Orthorhombic PdNiGe from first principles

The starting structure is that of Ni2Si (Pnma), with Si replaced by Ge and half of the Ni replaced by Pd in one ordered arrangement.

We optimised the atoms and lattice with plane-wave PBEsol, keeping the symmetry. For comparison we relaxed it with the machine-learned potential PET-OMat-S.

Computing times, on virtual CPUs of a shared Intel Xeon (Granite Rapids) server
Method | k-points | One run
PBEsol | 8×6×4 | 3.4 min on 2 CPUs
r2SCAN | 8×6×4 | 4.3 min on 2 CPUs
PET-OMat-S | n/a | under 1 s on 1 CPU
One run is the wall time to compute the 12-atom cell from scratch, at fixed geometry with those k-points, plus any analysis of its bands, orbitals and charges, which differs between methods.

The density of states is a broadened average over interpolated bands, and can be 20% or more from the value at the Fermi level itself. The properties listed below are for a state with no moment on Ni.

Property | Method and value
Formation energy (eV/atom) | PBEsol gives −0.402, PET-OMat-S gives −0.356
Volume per atom (Å³) | PBEsol gives 13.15, PET-OMat-S gives 13.84
Bulk modulus (GPa) | PBEsol gives 172, PET-OMat-S gives 125
Density of states within 0.4 eV of E_F (states/eV per atom) | PBEsol gives 0.38
Shear modulus (GPa) | PBEsol gives 35, PET-OMat-S gives 23
Highest phonon at Γ (cm⁻¹) | PBEsol gives 260, PET-OMat-S gives 262

It has no band gap in PBEsol, and the states at the Fermi level are mainly Ni d and Pd d.

At 0 K, PBEsol finds no imaginary vibration at the zone centre.

The crystal is orthorhombic (Pmn21). Its primitive cell in fractional coordinates:
a, b, c = 3.918, 5.414, 7.439 Å; α, β, γ = 90°, 90°, 90°
Ni 0 0.2084 0.314
Ni 0.5 0.7916 0.814
Ni 0.5 0.4255 0.0551
Ni 0 0.5745 0.5551
Ge 0.5 0.4479 0.3753
Ge 0 0.0077 0.6187
Ge 0.5 0.9923 0.1187
Ge 0 0.5521 0.8753
Pd 0.5 0.2993 0.6961
Pd 0 0.7007 0.1961
Pd 0 0.1031 0.9409
Pd 0.5 0.8969 0.4409